Relaxed structures: WMo5N6

A uniaxial stress strained WMo5N6 along [001]. Positive strain is tensile. Indices refer to the conventional cell of the ordered crystal (C2/m). On the hexagonal axes of the simpler crystal in which Mo and W aren't told apart, [001] is of the type <0001>. The atoms and the rest of the lattice relaxed, so that the only stress is the imposed one.

WMo5N6 (C2/m), unstable to distortion according to a learned potential, relaxed in r2SCAN (VASP):
{"group": "C2/m", "cell": {"a": 14.804, "b": 2.848, "c": 5.704, "beta": 90.02}, "sites": [["Mo", "2b", 0, 0.5, 0], ["Mo", "4i", 0.1667, 0, 0.9998], ["Mo", "4i", 0.1674, 0, 0.4998], ["N", "4i", 0.0548, 0, 0.2527], ["N", "4i", 0.1103, 0.5, 0.7475], ["N", "4i", 0.2222, 0.5, 0.2476], ["W", "2d", 0, 0.5, 0.5]]}

WMo5N6 (C2/m), +1% uniaxial strain along [001], relaxed in PBEsol (VASP):
{"group": "C2/m", "cell": {"a": 14.663, "b": 2.823, "c": 5.722, "beta": 90.01}, "sites": [["Mo", "2b", 0, 0.5, 0], ["Mo", "4i", 0.1668, 0, 0.9998], ["Mo", "4i", 0.1673, 0, 0.4999], ["N", "4i", 0.0549, 0, 0.2516], ["N", "4i", 0.1106, 0.5, 0.7485], ["N", "4i", 0.2222, 0.5, 0.2485], ["W", "2d", 0, 0.5, 0.5]]}

WMo5N6 (C2/m), +2% uniaxial strain along [001], relaxed in PBEsol (VASP):
{"group": "C2/m", "cell": {"a": 14.626, "b": 2.816, "c": 5.778, "beta": 90.02}, "sites": [["Mo", "2b", 0, 0.5, 0], ["Mo", "4i", 0.1668, 0, 0.9999], ["Mo", "4i", 0.1674, 0, 0.4999], ["N", "4i", 0.0549, 0, 0.2517], ["N", "4i", 0.1106, 0.5, 0.7484], ["N", "4i", 0.2222, 0.5, 0.2484], ["W", "2d", 0, 0.5, 0.5]]}

WMo5N6 (C2/m), +3% uniaxial strain along [001], relaxed in PBEsol (VASP):
{"group": "C2/m", "cell": {"a": 14.593, "b": 2.809, "c": 5.835, "beta": 90.02}, "sites": [["Mo", "2b", 0, 0.5, 0], ["Mo", "4i", 0.1668, 0, 0], ["Mo", "4i", 0.1674, 0, 0.5], ["N", "4i", 0.0549, 0, 0.2517], ["N", "4i", 0.1105, 0.5, 0.7483], ["N", "4i", 0.2222, 0.5, 0.2482], ["W", "2d", 0, 0.5, 0.5]]}

WMo5N6 (C2/m), +3% uniaxial strain along [001], relaxed in r2SCAN (VASP):
{"group": "C2/m", "cell": {"a": 14.689, "b": 2.826, "c": 5.875, "beta": 90.03}, "sites": [["Mo", "2b", 0, 0.5, 0], ["Mo", "4i", 0.1667, 0, 0.0001], ["Mo", "4i", 0.1676, 0, 0.5001], ["N", "4i", 0.0548, 0, 0.253], ["N", "4i", 0.1103, 0.5, 0.7469], ["N", "4i", 0.2222, 0.5, 0.247], ["W", "2d", 0, 0.5, 0.5]]}

WMo5N6 (C2/m), +3% uniaxial strain along [001], other dimensions held, relaxed in PBEsol (VASP):
{"group": "C2/m", "cell": {"a": 14.705, "b": 2.831, "c": 5.835, "beta": 90.01}, "sites": [["Mo", "2b", 0, 0.5, 0], ["Mo", "4i", 0.1668, 0, 0], ["Mo", "4i", 0.1674, 0, 0.5], ["N", "4i", 0.0548, 0, 0.252], ["N", "4i", 0.1105, 0.5, 0.7481], ["N", "4i", 0.2222, 0.5, 0.2481], ["W", "2d", 0, 0.5, 0.5]]}
